Relaxed structures: Cu2HgSnSe4

In Cu2HgSnSe4, one Sn atom in 5 was replaced by Ru or Pd. All runs used one cell of 40 atoms, in which the atoms and the lattice relaxed.

Ru substituting for Sn in Cu2HgSnSe4 (I-42m), 1 in 5, spin-polarized, relaxed in r2SCAN:
{"group": "I-4", "cell": {"a": 13.061, "c": 11.359}, "sites": [["Cu", "2c", 0, 0.5, 0.25], ["Cu", "2d", 0, 0.5, 0.75], ["Cu", "8g", 0.096, 0.1977, 0.256], ["Cu", "8g", 0.1013, 0.1981, 0.7449], ["Hg", "2a", 0, 0, 0], ["Hg", "8g", 0.1006, 0.7041, 0.4923], ["Ru", "2b", 0, 0, 0.5], ["Se", "8g", 0.0454, 0.3462, 0.1448], ["Se", "8g", 0.0454, 0.8667, 0.368], ["Se", "8g", 0.0509, 0.8458, 0.8566], ["Se", "8g", 0.0531, 0.3513, 0.639], ["Se", "8g", 0.2454, 0.7494, 0.1431], ["Sn", "8g", 0.0998, 0.7009, 0.0001]]}

Ru substituting for Sn in Cu2HgSnSe4 (I-42m), 1 in 5, spin-polarized, relaxed in PBEsol:
{"group": "I-4", "cell": {"a": 12.956, "c": 11.289}, "sites": [["Cu", "2c", 0, 0.5, 0.25], ["Cu", "2d", 0, 0.5, 0.75], ["Cu", "8g", 0.0954, 0.1974, 0.256], ["Cu", "8g", 0.1016, 0.1987, 0.7455], ["Hg", "2a", 0, 0, 0], ["Hg", "8g", 0.101, 0.703, 0.4933], ["Ru", "2b", 0, 0, 0.5], ["Se", "8g", 0.0462, 0.8666, 0.3683], ["Se", "8g", 0.0468, 0.3465, 0.1469], ["Se", "8g", 0.0503, 0.8476, 0.8543], ["Se", "8g", 0.0517, 0.3509, 0.6405], ["Se", "8g", 0.2468, 0.7491, 0.1451], ["Sn", "8g", 0.0996, 0.7013, 0.9999]]}

Ru substituting for Sn in Cu2HgSnSe4 (I-42m), 1 in 5, spin-polarized, relaxed in r2SCAN+rVV10:
{"group": "I-4", "cell": {"a": 12.995, "c": 11.291}, "sites": [["Cu", "2c", 0, 0.5, 0.25], ["Cu", "2d", 0, 0.5, 0.75], ["Cu", "8g", 0.0958, 0.1976, 0.2561], ["Cu", "8g", 0.1015, 0.1984, 0.745], ["Hg", "2a", 0, 0, 0], ["Hg", "8g", 0.1008, 0.7039, 0.4917], ["Ru", "2b", 0, 0, 0.5], ["Se", "8g", 0.0454, 0.3462, 0.1453], ["Se", "8g", 0.0458, 0.8666, 0.3675], ["Se", "8g", 0.0508, 0.846, 0.8562], ["Se", "8g", 0.0525, 0.3512, 0.6391], ["Se", "8g", 0.246, 0.7494, 0.1434], ["Sn", "8g", 0.1, 0.7009, 0.0001]]}

Pd substituting for Sn in Cu2HgSnSe4 (I-42m), 1 in 5, relaxed in r2SCAN:
{"group": "I-4", "cell": {"a": 12.97, "c": 11.544}, "sites": [["Cu", "2c", 0, 0.5, 0.25], ["Cu", "2d", 0, 0.5, 0.75], ["Cu", "8g", 0.0957, 0.2004, 0.2492], ["Cu", "8g", 0.1024, 0.1996, 0.7518], ["Hg", "2a", 0, 0, 0], ["Hg", "8g", 0.096, 0.7173, 0.4901], ["Pd", "2b", 0, 0, 0.5], ["Se", "8g", 0.0452, 0.8684, 0.3541], ["Se", "8g", 0.0494, 0.3504, 0.1398], ["Se", "8g", 0.0512, 0.3497, 0.6396], ["Se", "8g", 0.052, 0.8435, 0.8609], ["Se", "8g", 0.2466, 0.2524, 0.3593], ["Sn", "8g", 0.0996, 0.6969, 0.0013]]}

Pd substituting for Sn in Cu2HgSnSe4 (I-42m), 1 in 5, relaxed in PBEsol:
{"group": "I-4", "cell": {"a": 12.905, "c": 11.41}, "sites": [["Cu", "2c", 0, 0.5, 0.25], ["Cu", "2d", 0, 0.5, 0.75], ["Cu", "8g", 0.0951, 0.1993, 0.2532], ["Cu", "8g", 0.1028, 0.1985, 0.7496], ["Hg", "2a", 0, 0, 0], ["Hg", "8g", 0.0977, 0.7089, 0.492], ["Pd", "2b", 0, 0, 0.5], ["Se", "8g", 0.0467, 0.8651, 0.3602], ["Se", "8g", 0.0485, 0.3487, 0.1438], ["Se", "8g", 0.0511, 0.8466, 0.8564], ["Se", "8g", 0.0513, 0.3497, 0.6417], ["Se", "8g", 0.2478, 0.2514, 0.3572], ["Sn", "8g", 0.0999, 0.6993, 0.9999]]}

Pd substituting for Sn in Cu2HgSnSe4 (I-42m), 1 in 5, relaxed in r2SCAN+rVV10:
{"group": "I-4", "cell": {"a": 12.893, "c": 11.49}, "sites": [["Cu", "2c", 0, 0.5, 0.25], ["Cu", "2d", 0, 0.5, 0.75], ["Cu", "8g", 0.0958, 0.2005, 0.2486], ["Cu", "8g", 0.1022, 0.2001, 0.7523], ["Hg", "2a", 0, 0, 0], ["Hg", "8g", 0.096, 0.7185, 0.49], ["Pd", "2b", 0, 0, 0.5], ["Se", "8g", 0.0451, 0.869, 0.3531], ["Se", "8g", 0.0503, 0.3509, 0.1397], ["Se", "8g", 0.0504, 0.3494, 0.6398], ["Se", "8g", 0.0521, 0.8435, 0.8609], ["Se", "8g", 0.2465, 0.2521, 0.3589], ["Sn", "8g", 0.0996, 0.6964, 0.0015]]}
